Relaxed structures: Te

In pure Te, a fraction x of the Te atoms was replaced by Se. Every composition used one cell of 8 atoms, and the atoms and the lattice relaxed.

Te (P4/mmm), relaxed in PBEsol (VASP):
{"group": "P4/mmm", "cell": {"a": 3.151, "c": 3.149}, "sites": [["Te", "1b", 0, 0, 0.5]]}

Te (P4/mmm), relaxed in r2SCAN (our DFT code):
{"group": "P4/mmm", "cell": {"a": 3.191, "c": 3.182}, "sites": [["Te", "1b", 0, 0, 0.5]]}

TeSe (P4/mmm), relaxed in PBEsol (VASP):
{"group": "P4/mmm", "cell": {"a": 4.132, "c": 3.095}, "sites": [["Se", "1b", 0, 0, 0.5], ["Te", "1d", 0.5, 0.5, 0.5]]}

TeSe (P4/mmm), relaxed in r2SCAN (our DFT code):
{"group": "P4/mmm", "cell": {"a": 4.144, "c": 3.194}, "sites": [["Se", "1b", 0, 0, 0.5], ["Te", "1d", 0.5, 0.5, 0.5]]}

TeSe3 (Cmmm), relaxed in PBEsol (VASP):
{"group": "Cmmm", "cell": {"a": 5.795, "b": 8.077, "c": 4.087}, "sites": [["Se", "2b", 0, 0.5, 0], ["Se", "4j", 0, 0.2537, 0.5], ["Te", "2a", 0, 0, 0]]}

Se (Pm-3m), relaxed in PBEsol (VASP):
{"group": "Pm-3m", "cell": {"a": 2.787}, "sites": [["Se", "1a", 0, 0, 0]]}
